Relaxed structures: In3NP2

In In3NP2, one In atom in 15 (next to 2 N and 2 P) was replaced by Fe or Ga. All runs used one cell of 30 atoms, in which the atoms and the lattice relaxed.

In3NP2 (I-4m2), relaxed in HISS:
{"group": "I-4m2", "cell": {"a": 3.945, "c": 16.459}, "sites": [["In", "2a", 0, 0, 0], ["In", "4e", 0, 0, 0.3145], ["N", "2c", 0, 0.5, 0.25], ["P", "4f", 0, 0.5, 0.5928]]}

Fe substituting for In (next to 2 N and 2 P) in In3NP2 (I-4m2), 1 in 15, spin-polarized, relaxed in r2SCAN:
30
Lattice="-7.8986 3.9531 0 -3.948 -7.9036 0 -1.9753 5.9283 8.2641" pbc="T T T"
In -3.951 -7.854 0.014
In -7.895 -4.001 0.014
In -3.984 -3.981 0.036
In -3.914 0.03 0.036
P -7.935 -1.988 1.521
P -3.949 -1.975 1.545
P -7.861 1.991 1.521
P -4.15 -5.926 1.637
P -3.748 1.975 1.637
In -9.932 -1.961 3.035
In -5.864 1.963 3.035
In -5.944 -2.02 3.065
In -9.852 2.023 3.065
Fe -1.975 1.976 3.209
N -5.933 -4.086 4.056
N -9.878 0.022 4.111
N -5.918 -0.02 4.111
N -5.924 3.953 4.1
N -9.863 4.088 4.056
In -11.86 -0.016 5.168
In -7.898 0.001 5.178
In -3.936 0.018 5.168
In -3.959 3.917 5.171
In -7.889 3.989 5.171
P -11.847 1.978 6.719
P -7.91 1.993 6.71
P -3.938 5.913 6.71
P -3.979 1.962 6.756
P -7.869 5.944 6.756
In -9.873 5.929 8.254

Fe substituting for In (next to 2 N and 2 P) in In3NP2 (I-4m2), 1 in 15, spin-polarized, relaxed in PBEsol:
30
Lattice="-7.8587 3.9304 0 -3.9268 -7.8555 0 -1.966 5.8929 8.231" pbc="T T T"
In -3.929 -7.787 0.017
In -7.855 -3.994 0.017
In -3.965 -3.97 0.043
In -3.892 0.044 0.043
P -7.898 -1.981 1.507
P -3.928 -1.963 1.536
P -7.817 1.985 1.507
P -4.182 -5.89 1.662
P -3.674 1.964 1.662
In -9.894 -1.946 3.007
In -5.821 1.95 3.007
In -5.918 -2.008 3.052
In -9.798 2.012 3.052
Fe -1.965 1.965 3.234
N -5.905 -4.072 4.03
N -9.81 4.076 4.03
N -9.828 0.023 4.089
N -5.887 -0.019 4.089
N -5.894 3.93 4.073
In -11.801 -0.015 5.14
In -3.914 0.02 5.14
In -3.943 3.891 5.143
In -7.845 3.969 5.143
In -7.858 0.002 5.154
P -3.965 1.948 6.731
P -11.787 1.967 6.693
P -7.87 1.982 6.686
P -7.824 5.911 6.731
P -3.919 5.878 6.686
In -9.824 5.895 8.214

Fe substituting for In (next to 2 N and 2 P) in In3NP2 (I-4m2), 1 in 15, spin-polarized, relaxed in r2SCAN+rVV10:
30
Lattice="-7.8755 3.9422 0 -3.9364 -7.8816 0 -1.9696 5.9119 8.2269" pbc="T T T"
In -3.939 -7.83 0.014
In -7.872 -3.992 0.014
In -3.973 -3.971 0.037
In -3.902 0.031 0.037
P -7.913 -1.983 1.514
P -3.937 -1.97 1.541
P -7.837 1.985 1.514
P -4.143 -5.909 1.634
P -3.731 1.97 1.634
In -9.905 -1.955 3.023
In -5.845 1.957 3.023
In -5.928 -2.015 3.055
In -9.822 2.017 3.055
Fe -1.969 1.971 3.204
N -5.917 -4.073 4.038
N -9.833 4.075 4.038
N -9.849 0.023 4.091
N -5.901 -0.02 4.091
N -5.907 3.942 4.078
In -11.826 -0.015 5.141
In -3.924 0.018 5.141
In -3.949 3.906 5.144
In -7.865 3.978 5.144
In -7.875 0.001 5.151
P -11.813 1.972 6.687
P -7.887 1.988 6.678
P -3.969 1.956 6.724
P -7.845 5.927 6.724
P -3.927 5.896 6.678
In -9.845 5.913 8.216

Fe substituting for In (next to 2 N and 2 P) in In3NP2 (I-4m2), 1 in 15, spin-polarized, relaxed in HSE06:
30
Lattice="-7.9001 3.9469 0 -3.9495 -7.8926 0 -1.9753 5.9197 8.2375" pbc="T T T"
In -3.954 -7.85 0.012
In -7.895 -3.988 0.012
In -3.986 -3.973 0.032
In -3.914 0.027 0.032
P -7.933 -1.983 1.519
P -3.95 -1.973 1.54
P -7.866 1.984 1.519
P -4.135 -5.919 1.622
P -3.764 1.973 1.622
In -9.932 -1.959 3.022
In -5.868 1.96 3.022
In -5.944 -2.015 3.05
In -9.856 2.016 3.05
Fe -1.975 1.973 3.21
N -5.933 -4.067 4.05
N -9.879 0.021 4.099
N -5.921 -0.02 4.099
N -5.925 3.947 4.088
N -9.867 4.068 4.05
In -11.857 -0.015 5.156
In -7.9 0 5.161
In -3.943 0.016 5.156
In -3.962 3.914 5.156
In -7.888 3.98 5.156
P -11.85 1.974 6.7
P -7.912 1.989 6.688
P -3.979 1.961 6.733
P -7.871 5.933 6.733
P -3.939 5.905 6.688
In -9.875 5.92 8.226

Fe substituting for In (next to 2 N and 2 P) in In3NP2 (I-4m2), 1 in 15, spin-polarized, relaxed in HISS:
30
Lattice="-7.8429 3.9237 0 -3.9208 -7.846 0 -1.9611 5.8849 8.1932" pbc="T T T"
In -3.928 -7.809 0.012
In -7.836 -3.959 0.012
In -3.956 -3.947 0.028
In -3.887 0.024 0.028
P -7.878 -1.969 1.512
P -3.921 -1.961 1.528
P -7.808 1.97 1.512
P -4.095 -5.884 1.604
P -3.748 1.962 1.604
In -5.9 -2 3.033
In -9.859 -1.949 3.012
In -9.785 2.001 3.033
In -5.826 1.95 3.012
Fe -1.961 1.962 3.191
N -5.889 -4.027 4.034
N -9.796 4.028 4.034
N -9.808 0.02 4.078
N -5.877 -0.019 4.078
N -5.882 3.924 4.07
In -11.772 -0.011 5.131
In -7.843 0.001 5.133
In -3.913 0.012 5.131
In -3.932 3.894 5.13
In -7.833 3.954 5.13
P -3.949 1.949 6.693
P -11.764 1.962 6.667
P -7.853 1.975 6.65
P -7.816 5.898 6.693
P -3.911 5.872 6.65
In -9.804 5.885 8.182

Ga substituting for In (next to 2 N and 2 P) in In3NP2 (I-4m2), 1 in 15, relaxed in r2SCAN:
30
Lattice="-7.9296 3.9392 0 -3.9656 -7.8801 0 -1.982 5.9096 8.2737" pbc="T T T"
In -3.963 -7.836 0.003
In -7.932 -3.985 0.003
In -4.008 -3.96 0.032
In -3.923 0.02 0.032
P -7.956 -1.987 1.529
P -7.904 1.986 1.529
P -4.093 -5.909 1.629
P -3.965 -1.97 1.558
P -3.837 1.968 1.629
In -9.943 -1.956 3.055
In -5.966 -2.032 3.066
In -9.893 2.031 3.066
In -5.917 1.955 3.055
Ga -1.982 1.97 3.093
N -5.954 -4.114 4.074
N -9.913 0.032 4.126
N -5.947 -0.033 4.126
N -5.947 3.939 4.126
N -9.905 4.113 4.074
In -11.907 -0.029 5.172
In -7.93 -0.001 5.19
In -3.952 0.028 5.172
In -3.966 3.887 5.181
In -7.929 3.992 5.181
P -11.895 1.969 6.717
P -7.945 1.992 6.72
P -3.949 5.887 6.72
P -3.997 1.951 6.783
P -7.897 5.928 6.783
In -9.912 5.909 8.271

Ga substituting for In (next to 2 N and 2 P) in In3NP2 (I-4m2), 1 in 15, relaxed in PBEsol:
30
Lattice="-7.8952 3.9208 0 -3.9486 -7.8436 0 -1.9733 5.8822 8.2505" pbc="T T T"
In -3.946 -7.798 0.002
In -7.899 -3.968 0.002
In -3.991 -3.942 0.033
In -3.905 0.02 0.033
P -7.921 -1.979 1.521
P -7.87 1.977 1.521
P -4.077 -5.882 1.624
P -3.948 -1.961 1.553
P -3.819 1.96 1.624
In -9.9 -1.946 3.043
In -5.892 1.944 3.043
In -5.942 -2.024 3.057
In -9.849 2.022 3.057
Ga -1.974 1.961 3.089
N -5.929 -4.092 4.064
N -9.869 0.033 4.114
N -5.922 -0.034 4.114
N -5.921 3.921 4.112
N -9.862 4.09 4.064
In -11.855 -0.028 5.158
In -7.896 -0.001 5.177
In -3.936 0.026 5.158
In -3.949 3.869 5.167
In -7.893 3.973 5.167
P -11.843 1.96 6.701
P -7.91 1.983 6.704
P -3.932 5.859 6.704
P -3.981 1.941 6.766
P -7.861 5.901 6.766
In -9.869 5.881 8.245

Ga substituting for In (next to 2 N and 2 P) in In3NP2 (I-4m2), 1 in 15, relaxed in r2SCAN+rVV10:
30
Lattice="-7.9076 3.9269 0 -3.9547 -7.8555 0 -1.9765 5.8912 8.2384" pbc="T T T"
In -3.951 -7.81 0.002
In -7.912 -3.974 0.002
In -3.998 -3.947 0.033
In -3.911 0.019 0.033
P -7.933 -1.982 1.523
P -7.883 1.981 1.523
P -4.083 -5.89 1.625
P -3.954 -1.964 1.556
P -3.826 1.962 1.625
In -9.914 -1.949 3.044
In -5.902 1.948 3.044
In -5.951 -2.028 3.058
In -9.865 2.027 3.058
Ga -1.977 1.964 3.083
N -5.938 -4.102 4.057
N -9.885 0.033 4.108
N -5.931 -0.034 4.108
N -5.931 3.927 4.108
N -9.878 4.1 4.057
In -11.875 -0.029 5.145
In -3.941 0.028 5.145
In -7.908 -0.001 5.164
In -3.955 3.874 5.155
In -7.907 3.98 5.155
P -11.862 1.963 6.686
P -7.923 1.987 6.69
P -3.938 5.868 6.69
P -3.987 1.944 6.754
P -7.874 5.91 6.754
In -9.884 5.89 8.234

Ga substituting for In (next to 2 N and 2 P) in In3NP2 (I-4m2), 1 in 15, relaxed in HSE06:
30
Lattice="-7.9147 3.9426 0 -3.9567 -7.8839 0 -1.979 5.9133 8.2395" pbc="T T T"
In -3.955 -7.842 0.005
In -7.916 -3.983 0.005
In -3.998 -3.962 0.033
In -3.916 0.02 0.033
P -7.939 -1.986 1.521
P -3.957 -1.971 1.548
P -7.89 1.987 1.521
P -4.082 -5.912 1.618
P -3.833 1.97 1.618
In -9.923 -1.957 3.042
In -5.906 1.958 3.042
In -5.953 -2.028 3.052
In -9.876 2.029 3.052
Ga -1.979 1.971 3.088
N -5.942 -4.106 4.059
N -9.894 0.032 4.108
N -5.935 -0.031 4.108
N -5.936 3.942 4.107
N -9.887 4.107 4.059
In -11.884 -0.026 5.156
In -7.914 0.001 5.172
In -3.945 0.027 5.156
In -3.959 3.892 5.164
In -7.913 3.993 5.164
P -11.872 1.972 6.688
P -7.929 1.993 6.69
P -3.943 5.892 6.69
P -3.989 1.954 6.75
P -7.884 5.931 6.75
In -9.893 5.914 8.238

Ga substituting for In (next to 2 N and 2 P) in In3NP2 (I-4m2), 1 in 15, relaxed in HISS:
30
Lattice="-7.8606 3.9119 0 -3.9301 -7.8235 0 -1.9653 5.8677 8.1953" pbc="T T T"
In -3.929 -7.783 0.005
In -7.862 -3.952 0.005
In -3.97 -3.931 0.03
In -3.891 0.019 0.03
P -7.885 -1.971 1.515
P -3.93 -1.956 1.54
P -7.836 1.971 1.515
P -4.052 -5.866 1.608
P -3.808 1.954 1.608
In -5.912 -2.012 3.036
In -9.856 -1.942 3.027
In -5.866 1.943 3.027
In -9.809 2.013 3.036
Ga -1.965 1.956 3.07
N -5.901 -4.074 4.039
N -9.82 4.074 4.039
N -9.827 0.031 4.087
N -5.894 -0.031 4.087
N -5.895 3.912 4.088
In -11.803 -0.026 5.127
In -7.861 0 5.141
In -3.918 0.027 5.127
In -3.932 3.863 5.134
In -7.859 3.961 5.134
P -3.96 1.939 6.713
P -11.791 1.956 6.653
P -7.875 1.977 6.654
P -3.916 5.847 6.654
P -7.831 5.885 6.713
In -9.826 5.868 8.193
